Relaxed structures: In2PAs

Films of In2PAs were cut with (010), (100) or (110) faces. Each has the bulk's composition, and bare surfaces. Indices refer to the conventional cell of the ordered crystal (Pmn21). On the cubic axes of the simpler crystal in which P and As aren't told apart, (010) is of the type {110}, (100) is of the type {110} and (110) is of the type {530}. The in-plane lattice was held at the bulk's, and all atoms relaxed.

In2PAs (Pmn21), relaxed in HSE06:
{"group": "Pmn2_1", "cell": {"a": 4.246, "b": 16.999, "c": 5.995}, "sites": [["As", "2a", 0, 0.4349, 0.7492], ["As", "2a", 0, 0.6929, 0.7502], ["In", "2a", 0, 0.0611, 0.0066], ["In", "2a", 0, 0.3057, 0.9927], ["In", "2a", 0, 0.5637, 0.993], ["In", "2a", 0, 0.819, 0.007], ["P", "2a", 0, 0.1819, 0.75], ["P", "2a", 0, 0.9398, 0.7513]]}

The (010) surface of In2PAs (Pmn21), 17.0 Å film, relaxed in HSE06:
16
Lattice="6.0027 0 0 0 4.2454 0 0 0 27.8697" pbc="T T F"
As 1.623 2.123 6.267
In 0.31 0 6.99
In 2.851 2.123 8.629
As 4.408 0 8.759
P 1.441 2.123 10.805
In 5.976 0 10.903
P 4.435 0 12.939
In 2.967 2.123 12.865
P 1.434 2.123 14.93
In 5.969 0 15.005
In 2.974 2.123 16.967
P 4.442 0 17.065
As 1.406 2.123 19.11
In 5.852 0 19.24
In 3.311 2.123 20.88
As 4.624 0 21.603

The (010) surface of In2PAs (Pmn21), 17.0 Å film, relaxed in PBEsol:
16
Lattice="5.978 0 0 0 4.2262 0 0 0 27.8697" pbc="T T F"
As 1.63 2.113 6.283
In 0.321 0 7.034
In 2.829 2.113 8.649
As 4.385 0 8.786
P 1.432 2.113 10.815
In 5.949 0 10.92
P 4.413 0 12.949
In 2.954 2.113 12.865
P 1.424 2.113 14.921
In 5.943 0 15.004
In 2.96 2.113 16.95
P 4.421 0 17.054
As 1.396 2.113 19.084
In 5.818 0 19.221
In 3.31 2.113 20.835
As 4.619 0 21.587

The (010) surface of In2PAs (Pmn21), 17.0 Å film, relaxed in r2SCAN:
16
Lattice="5.9954 0 0 0 4.249 0 0 0 27.8697" pbc="T T F"
As 1.626 2.125 6.255
In 0.314 0 6.979
In 2.847 2.125 8.621
As 4.403 0 8.751
P 1.438 2.125 10.799
In 5.966 0 10.898
P 4.427 0 12.939
In 2.961 2.125 12.862
P 1.43 2.125 14.931
In 5.959 0 15.008
In 2.968 2.125 16.972
P 4.435 0 17.071
As 1.405 2.125 19.118
In 5.844 0 19.249
In 3.312 2.125 20.89
As 4.624 0 21.615

The (100) surface of In2PAs (Pmn21), 10.6 Å film, relaxed in HSE06:
40
Lattice="16.9927 0 0 0 6.0027 0 0 0 21.4481" pbc="T T F"
As 9.598 1.397 6.138
As 5.221 1.424 6.169
P 13.894 1.451 6.34
P 1.028 1.475 6.371
In 7.422 2.658 6.855
In 11.759 2.658 6.889
In 3.114 2.736 6.974
In 15.945 2.735 7.004
In 5.221 0.114 8.49
In 9.57 0.127 8.479
In 1.049 0.151 8.571
In 13.893 0.162 8.561
P 3.126 4.641 8.632
As 7.403 4.622 8.566
As 11.74 4.63 8.587
P 15.96 4.648 8.651
P 1.04 1.603 10.724
As 5.25 1.575 10.724
As 9.583 1.566 10.724
P 13.872 1.594 10.724
In 3.111 3.146 10.724
In 7.421 3.098 10.724
In 11.764 3.074 10.724
In 15.948 3.126 10.724
P 3.126 4.641 12.816
P 15.96 4.648 12.797
In 1.049 0.151 12.877
In 13.893 0.162 12.887
As 7.403 4.622 12.882
As 11.74 4.63 12.861
In 5.221 0.114 12.958
In 9.57 0.127 12.969
In 15.945 2.735 14.444
In 3.114 2.736 14.474
In 7.422 2.658 14.593
In 11.759 2.658 14.559
P 1.028 1.475 15.077
P 13.894 1.451 15.109
As 5.221 1.424 15.279
As 9.598 1.397 15.31

The (100) surface of In2PAs (Pmn21), 10.6 Å film, relaxed in PBEsol:
40
Lattice="16.9478 0 0 0 5.978 0 0 0 21.4481" pbc="T T F"
As 9.573 1.384 6.146
As 5.205 1.41 6.177
P 13.86 1.432 6.345
P 1.025 1.456 6.375
In 7.402 2.633 6.888
In 11.73 2.634 6.923
In 3.104 2.712 7.008
In 15.904 2.712 7.039
In 5.204 0.122 8.5
In 9.543 0.136 8.489
In 1.046 0.157 8.583
In 13.858 0.17 8.573
P 3.117 4.63 8.643
As 7.381 4.613 8.574
As 11.71 4.621 8.595
P 15.919 4.637 8.661
P 1.037 1.602 10.724
As 5.237 1.574 10.724
As 9.559 1.566 10.724
P 13.836 1.594 10.724
In 3.102 3.137 10.724
In 7.402 3.091 10.724
In 11.734 3.068 10.724
In 15.907 3.117 10.724
P 3.117 4.63 12.805
P 15.919 4.637 12.787
In 5.204 0.122 12.948
In 1.046 0.157 12.865
In 13.858 0.17 12.875
As 7.381 4.613 12.874
As 11.71 4.621 12.853
In 9.543 0.136 12.959
In 3.104 2.712 14.44
In 15.904 2.712 14.409
In 11.73 2.634 14.525
In 7.402 2.633 14.56
P 13.86 1.432 15.104
P 1.025 1.456 15.073
As 5.205 1.41 15.271
As 9.573 1.384 15.302

The (100) surface of In2PAs (Pmn21), 10.6 Å film, relaxed in r2SCAN:
40
Lattice="17.0115 0 0 0 5.9954 0 0 0 21.4481" pbc="T T F"
As 9.607 1.392 6.132
As 5.229 1.419 6.163
P 13.908 1.443 6.328
P 1.03 1.467 6.359
In 7.43 2.652 6.85
In 11.77 2.652 6.884
In 3.119 2.729 6.967
In 15.963 2.727 6.997
In 5.229 0.118 8.489
In 9.58 0.131 8.478
In 1.051 0.153 8.568
In 13.906 0.164 8.559
P 3.132 4.637 8.629
As 7.412 4.619 8.562
As 11.752 4.627 8.583
P 15.977 4.644 8.647
P 1.042 1.604 10.724
As 5.258 1.576 10.724
As 9.594 1.567 10.724
P 13.886 1.594 10.724
In 3.116 3.144 10.724
In 7.43 3.098 10.724
In 11.775 3.075 10.724
In 15.965 3.125 10.724
P 3.132 4.637 12.82
P 15.977 4.644 12.801
In 1.051 0.153 12.88
In 13.906 0.164 12.89
As 7.412 4.619 12.886
As 11.752 4.627 12.865
In 5.229 0.118 12.959
In 9.58 0.131 12.97
In 3.119 2.729 14.481
In 15.963 2.727 14.451
In 7.43 2.652 14.598
In 11.77 2.652 14.564
P 13.908 1.443 15.12
P 1.03 1.467 15.089
As 5.229 1.419 15.285
As 9.607 1.392 15.316

The (110) surface of In2PAs (Pmn21), 8.2 Å film, relaxed in HSE06:
32
Lattice="6.0027 0 0 0 17.5149 0 0 0 20.7341" pbc="T T F"
P 4.056 1.907 6.903
As 2.628 13.815 6.927
As 1.762 8.878 7.003
In 4.995 4.316 7.189
In 3.093 11.164 7.565
In 3.073 6.566 7.717
In 5.297 0.016 7.966
P 4.308 15.06 8.199
P 1.321 4.588 8.383
In 0.458 13.546 8.645
In 2.612 2.422 8.955
As 5.09 11.348 9.217
In 0.545 9.111 9.357
P 1.182 0.358 9.704
As 4.642 7.257 9.767
In 2.959 15.913 10.266
In 5.96 5.149 10.468
P 4.183 3.189 11.03
As 1.641 13.805 10.967
In 3.546 11.951 11.377
As 2.089 9.714 11.517
In 5.613 1.125 11.78
In 3.46 7.516 12.089
P 4.322 16.474 12.351
P 1.307 6.002 12.535
In 2.296 3.531 12.768
In 0.071 14.496 13.017
In 0.092 9.898 13.169
In 1.994 16.746 13.545
As 4.764 12.184 13.731
P 1.055 1.641 13.831
As 5.629 7.247 13.807

The (110) surface of In2PAs (Pmn21), 8.2 Å film, relaxed in PBEsol:
32
Lattice="5.978 0 0 0 17.4668 0 0 0 20.7341" pbc="T T F"
P 4.026 1.891 6.917
As 2.632 13.765 6.937
As 1.744 8.845 7.012
In 4.95 4.298 7.246
In 3.065 11.126 7.606
In 3.042 6.544 7.737
In 5.262 0.006 7.996
P 4.299 14.999 8.206
P 1.32 4.575 8.386
In 0.475 13.497 8.64
In 2.6 2.41 8.971
As 5.09 11.304 9.228
In 0.563 9.067 9.374
P 1.177 0.35 9.72
As 4.624 7.237 9.765
In 2.955 15.875 10.261
In 5.944 5.129 10.473
P 4.166 3.187 11.014
As 1.635 13.767 10.969
In 3.552 11.937 11.36
As 2.101 9.701 11.506
In 5.589 1.127 11.763
In 3.464 7.507 12.094
P 4.309 16.43 12.348
P 1.31 6.006 12.528
In 2.273 3.531 12.738
In 0.053 14.46 12.997
In 0.076 9.878 13.128
In 1.961 16.706 13.488
As 4.733 12.159 13.722
P 1.037 1.646 13.817
As 5.621 7.239 13.797

The (110) surface of In2PAs (Pmn21), 8.2 Å film, relaxed in r2SCAN:
32
Lattice="5.9954 0 0 0 17.5341 0 0 0 20.7341" pbc="T T F"
P 4.056 1.915 6.898
As 2.619 13.834 6.92
As 1.749 8.888 7.002
In 4.994 4.334 7.173
In 3.078 11.18 7.561
In 3.07 6.581 7.708
In 5.296 0.017 7.956
P 4.302 15.078 8.189
P 1.327 4.599 8.379
In 0.455 13.556 8.642
In 2.617 2.429 8.954
As 5.081 11.355 9.214
In 0.542 9.116 9.36
P 1.186 0.36 9.701
As 4.633 7.261 9.766
In 2.959 15.934 10.264
In 5.957 5.151 10.47
P 4.184 3.192 11.033
As 1.635 13.825 10.968
In 3.54 11.969 11.374
As 2.083 9.731 11.52
In 5.615 1.122 11.78
In 3.453 7.529 12.092
P 4.324 16.486 12.355
P 1.304 6.007 12.545
In 2.298 3.534 12.778
In 0.072 14.504 13.026
In 0.08 9.906 13.173
In 1.996 16.752 13.561
As 4.746 12.197 13.732
P 1.058 1.636 13.836
As 5.617 7.251 13.814
